Relaxed structures: HfZr2NbN4

Films of HfZr2NbN4 with (110) faces were cut to different thicknesses. Each has the bulk's composition, and bare surfaces. The in-plane lattice was held at the bulk's, and all atoms relaxed.

HfZr2NbN4 (P4/mmm), relaxed in r2SCAN+D3(BJ)-ATM:
{"group": "P4/mmm", "cell": {"a": 3.195, "c": 9.059}, "sites": [["Hf", "1d", 0.5, 0.5, 0.5], ["N", "1a", 0, 0, 0], ["N", "1b", 0, 0, 0.5], ["N", "2h", 0.5, 0.5, 0.2532], ["Nb", "1c", 0.5, 0.5, 0], ["Zr", "2g", 0, 0, 0.2413]]}

The (110) surface of HfZr2NbN4 (P4/mmm), 4.5 Å film, relaxed in r2SCAN:
16
Lattice="9.0774 0 0 0 4.527 0 0 0 15.2488" pbc="T T F"
N 0 2.264 6.257
N 2.311 0 6.526
N 6.766 0 6.526
Zr 2.146 2.264 6.521
Zr 6.931 2.264 6.521
Hf 4.539 0 6.56
N 4.539 2.264 6.57
Nb 0 0 6.687
Nb 0 2.264 8.562
Zr 2.146 0 8.728
N 4.539 0 8.679
Zr 6.931 0 8.728
N 2.311 2.264 8.723
Hf 4.539 2.264 8.689
N 6.766 2.264 8.723
N 0 0 8.991

The (110) surface of HfZr2NbN4 (P4/mmm), 4.5 Å film, relaxed in PBEsol:
16
Lattice="9.0041 0 0 0 4.4961 0 0 0 15.2488" pbc="T T F"
N 0 2.248 6.386
N 2.265 0 6.46
N 6.739 0 6.46
N 4.502 2.248 6.524
Nb 0 0 6.647
Hf 4.502 0 6.574
Zr 2.175 2.248 6.555
Zr 6.829 2.248 6.555
Nb 0 2.248 8.602
Zr 2.175 0 8.694
N 4.502 0 8.725
Zr 6.829 0 8.694
Hf 4.502 2.248 8.674
N 2.265 2.248 8.789
N 6.739 2.248 8.789
N 0 0 8.863

The (110) surface of HfZr2NbN4 (P4/mmm), 4.5 Å film, relaxed in r2SCAN+D3(BJ)-ATM:
16
Lattice="9.0592 0 0 0 4.5184 0 0 0 15.2488" pbc="T T F"
N 0 2.259 6.258
N 2.306 0 6.525
N 6.753 0 6.525
Zr 2.144 2.259 6.521
Zr 6.915 2.259 6.521
Hf 4.53 0 6.559
N 4.53 2.259 6.568
Nb 0 0 6.687
Nb 0 2.259 8.562
Zr 2.144 0 8.728
N 4.53 0 8.681
Zr 6.915 0 8.728
N 2.306 2.259 8.724
Hf 4.53 2.259 8.69
N 6.753 2.259 8.724
N 0 0 8.991

The (110) surface of HfZr2NbN4 (P4/mmm), 6.7 Å film, relaxed in r2SCAN:
24
Lattice="9.0774 0 0 0 4.527 0 0 0 17.4977" pbc="T T F"
N 2.286 0 6.399
N 6.791 0 6.399
N 0 2.264 6.353
N 4.539 2.264 6.448
Hf 4.539 0 6.61
Zr 2.179 2.264 6.602
Zr 6.898 2.264 6.602
Nb 0 0 6.735
N 0 0 8.749
Zr 2.261 0 8.749
N 4.539 0 8.749
Zr 6.816 0 8.749
Nb 0 2.264 8.749
N 2.291 2.264 8.749
Hf 4.539 2.264 8.749
N 6.786 2.264 8.749
Nb 0 0 10.763
Hf 4.539 0 10.888
Zr 2.179 2.264 10.895
Zr 6.898 2.264 10.895
N 4.539 2.264 11.05
N 2.286 0 11.099
N 6.791 0 11.099
N 0 2.264 11.144

The (110) surface of HfZr2NbN4 (P4/mmm), 6.7 Å film, relaxed in PBEsol:
24
Lattice="9.0041 0 0 0 4.4961 0 0 0 17.4977" pbc="T T F"
N 2.249 0 6.41
N 6.755 0 6.41
N 0 2.248 6.401
N 4.502 2.248 6.441
Hf 4.502 0 6.619
Zr 2.187 2.248 6.615
Zr 6.817 2.248 6.615
Nb 0 0 6.733
N 0 0 8.749
Zr 2.246 0 8.749
N 4.502 0 8.749
Zr 6.758 0 8.749
Nb 0 2.248 8.749
N 2.254 2.248 8.749
Hf 4.502 2.248 8.749
N 6.75 2.248 8.749
Nb 0 0 10.764
Hf 4.502 0 10.878
Zr 2.187 2.248 10.883
Zr 6.817 2.248 10.883
N 2.249 0 11.088
N 6.755 0 11.088
N 0 2.248 11.096
N 4.502 2.248 11.057

The (110) surface of HfZr2NbN4 (P4/mmm), 6.7 Å film, relaxed in r2SCAN+D3(BJ)-ATM:
24
Lattice="9.0592 0 0 0 4.5184 0 0 0 17.4977" pbc="T T F"
N 2.281 0 6.401
N 6.779 0 6.401
N 0 2.259 6.356
N 4.53 2.259 6.448
Hf 4.53 0 6.611
Zr 2.178 2.259 6.603
Zr 6.882 2.259 6.603
Nb 0 0 6.734
N 0 0 8.749
Zr 2.257 0 8.749
N 4.53 0 8.749
Zr 6.802 0 8.749
Nb 0 2.259 8.749
N 2.285 2.259 8.749
Hf 4.53 2.259 8.749
N 6.774 2.259 8.749
Nb 0 0 10.763
Hf 4.53 0 10.886
Zr 2.178 2.259 10.894
Zr 6.882 2.259 10.894
N 4.53 2.259 11.05
N 2.281 0 11.097
N 6.779 0 11.097
N 0 2.259 11.141

The (110) surface of HfZr2NbN4 (P4/mmm), 9.0 Å film, relaxed in r2SCAN:
32
Lattice="9.0774 0 0 0 4.527 0 0 0 19.7465" pbc="T T F"
N 0 2.264 6.22
N 2.309 0 6.421
N 6.768 0 6.421
Zr 2.152 2.264 6.546
N 4.539 2.264 6.501
Zr 6.926 2.264 6.546
Hf 4.539 0 6.592
Nb 0 0 6.7
Nb 0 2.264 8.599
N 4.539 0 8.681
N 2.287 2.264 8.687
N 6.791 2.264 8.687
Zr 2.185 0 8.76
Zr 6.892 0 8.76
Hf 4.539 2.264 8.795
N 0 0 8.88
N 0 2.264 10.867
Hf 4.539 0 10.951
Zr 2.185 2.264 10.986
Zr 6.892 2.264 10.986
Nb 0 0 11.148
N 2.287 0 11.059
N 6.791 0 11.059
N 4.539 2.264 11.065
Nb 0 2.264 13.047
Zr 2.152 0 13.201
N 4.539 0 13.245
Zr 6.926 0 13.201
Hf 4.539 2.264 13.155
N 2.309 2.264 13.326
N 6.768 2.264 13.326
N 0 0 13.526

The (110) surface of HfZr2NbN4 (P4/mmm), 9.0 Å film, relaxed in PBEsol:
32
Lattice="9.0041 0 0 0 4.4961 0 0 0 19.7465" pbc="T T F"
N 0 2.248 6.294
N 2.265 0 6.44
N 6.74 0 6.44
N 4.502 2.248 6.5
Hf 4.502 0 6.613
Zr 2.157 2.248 6.574
Zr 6.847 2.248 6.574
Nb 0 0 6.716
Nb 0 2.248 8.636
N 4.502 0 8.699
N 2.252 2.248 8.7
N 6.752 2.248 8.7
Zr 2.193 0 8.774
Zr 6.811 0 8.774
Hf 4.502 2.248 8.799
N 0 0 8.851
Hf 4.502 0 10.948
N 0 2.248 10.895
N 2.252 0 11.047
N 6.752 0 11.047
Zr 2.193 2.248 10.972
N 4.502 2.248 11.047
Zr 6.811 2.248 10.972
Nb 0 0 11.111
Nb 0 2.248 13.031
Hf 4.502 2.248 13.133
Zr 2.157 0 13.172
N 4.502 0 13.246
Zr 6.847 0 13.172
N 2.265 2.248 13.306
N 6.74 2.248 13.306
N 0 0 13.453

The (110) surface of HfZr2NbN4 (P4/mmm), 9.0 Å film, relaxed in r2SCAN+D3(BJ)-ATM:
32
Lattice="9.0592 0 0 0 4.5184 0 0 0 19.7465" pbc="T T F"
N 0 2.259 6.224
N 2.304 0 6.424
N 6.755 0 6.424
Zr 2.149 2.259 6.549
N 4.53 2.259 6.503
Zr 6.91 2.259 6.549
Hf 4.53 0 6.596
Nb 0 0 6.702
Nb 0 2.259 8.602
N 4.53 0 8.683
N 2.282 2.259 8.69
N 6.777 2.259 8.69
Zr 2.181 0 8.762
Zr 6.878 0 8.762
Hf 4.53 2.259 8.797
N 0 0 8.881
Hf 4.53 0 10.949
N 0 2.259 10.865
Zr 2.181 2.259 10.984
Zr 6.878 2.259 10.984
Nb 0 0 11.145
N 2.282 0 11.056
N 6.777 0 11.056
N 4.53 2.259 11.063
Nb 0 2.259 13.044
Zr 2.149 0 13.197
N 4.53 0 13.243
Zr 6.91 0 13.197
Hf 4.53 2.259 13.151
N 2.304 2.259 13.323
N 6.755 2.259 13.323
N 0 0 13.522

The (110) surface of HfZr2NbN4 (P4/mmm), 11.2 Å film, relaxed in r2SCAN:
40
Lattice="9.0774 0 0 0 4.527 0 0 0 21.9954" pbc="T T F"
N 0 2.264 6.274
N 2.305 0 6.418
N 6.772 0 6.418
N 4.539 2.264 6.47
Hf 4.539 0 6.585
Zr 2.158 2.264 6.563
Zr 6.919 2.264 6.563
Nb 0 0 6.741
N 4.539 0 8.713
Nb 0 2.264 8.677
N 2.29 2.264 8.718
N 6.788 2.264 8.718
N 0 0 8.835
Zr 2.223 0 8.764
Zr 6.854 0 8.764
Hf 4.539 2.264 8.761
Nb 0 0 10.998
N 2.281 0 10.998
Hf 4.539 0 10.998
N 6.797 0 10.998
N 0 2.264 10.998
Zr 2.198 2.264 10.998
N 4.539 2.264 10.998
Zr 6.88 2.264 10.998
N 0 0 13.16
Zr 2.223 0 13.231
Zr 6.854 0 13.231
Hf 4.539 2.264 13.234
N 4.539 0 13.282
Nb 0 2.264 13.319
N 2.29 2.264 13.277
N 6.788 2.264 13.277
Nb 0 0 15.255
Hf 4.539 0 15.41
Zr 2.158 2.264 15.432
Zr 6.919 2.264 15.432
N 4.539 2.264 15.525
N 2.305 0 15.577
N 6.772 0 15.577
N 0 2.264 15.722

The (110) surface of HfZr2NbN4 (P4/mmm), 11.2 Å film, relaxed in PBEsol:
40
Lattice="9.0041 0 0 0 4.4961 0 0 0 21.9954" pbc="T T F"
N 2.247 0 6.418
N 6.757 0 6.418
N 0 2.248 6.397
N 4.502 2.248 6.463
Hf 4.502 0 6.612
Zr 2.184 2.248 6.603
Zr 6.82 2.248 6.603
Nb 0 0 6.759
N 4.502 0 8.74
Nb 0 2.248 8.75
N 2.255 2.248 8.749
N 6.749 2.248 8.749
N 0 0 8.826
Zr 2.226 0 8.767
Zr 6.778 0 8.767
Hf 4.502 2.248 8.764
Nb 0 0 10.998
N 2.247 0 10.998
Hf 4.502 0 10.998
N 6.757 0 10.998
N 0 2.248 10.998
Zr 2.202 2.248 10.998
N 4.502 2.248 10.998
Zr 6.803 2.248 10.998
N 0 0 13.17
Zr 2.226 0 13.229
Zr 6.778 0 13.229
Nb 0 2.248 13.245
N 2.255 2.248 13.247
Hf 4.502 2.248 13.232
N 6.749 2.248 13.247
N 4.502 0 13.255
Nb 0 0 15.237
Hf 4.502 0 15.383
Zr 2.184 2.248 15.393
Zr 6.82 2.248 15.393
N 4.502 2.248 15.532
N 2.247 0 15.577
N 6.757 0 15.577
N 0 2.248 15.598

The (110) surface of HfZr2NbN4 (P4/mmm), 11.2 Å film, relaxed in r2SCAN+D3(BJ)-ATM:
40
Lattice="9.0592 0 0 0 4.5184 0 0 0 21.9954" pbc="T T F"
N 0 2.259 6.284
N 2.297 0 6.419
N 6.762 0 6.419
N 4.53 2.259 6.472
Hf 4.53 0 6.59
Zr 2.158 2.259 6.57
Zr 6.901 2.259 6.57
Nb 0 0 6.747
N 4.53 0 8.718
Nb 0 2.259 8.686
N 2.284 2.259 8.725
N 6.775 2.259 8.725
N 0 0 8.838
Zr 2.221 0 8.766
Zr 6.838 0 8.766
Hf 4.53 2.259 8.763
Nb 0 0 10.998
N 2.275 0 10.998
Hf 4.53 0 10.998
N 6.784 0 10.998
N 0 2.259 10.998
Zr 2.196 2.259 10.998
N 4.53 2.259 10.998
Zr 6.864 2.259 10.998
N 0 0 13.157
Zr 2.221 0 13.23
Zr 6.838 0 13.23
Hf 4.53 2.259 13.232
N 4.53 0 13.277
Nb 0 2.259 13.31
N 2.284 2.259 13.27
N 6.775 2.259 13.27
Nb 0 0 15.249
Hf 4.53 0 15.405
Zr 2.158 2.259 15.425
Zr 6.901 2.259 15.425
N 4.53 2.259 15.523
N 2.297 0 15.576
N 6.762 0 15.576
N 0 2.259 15.711
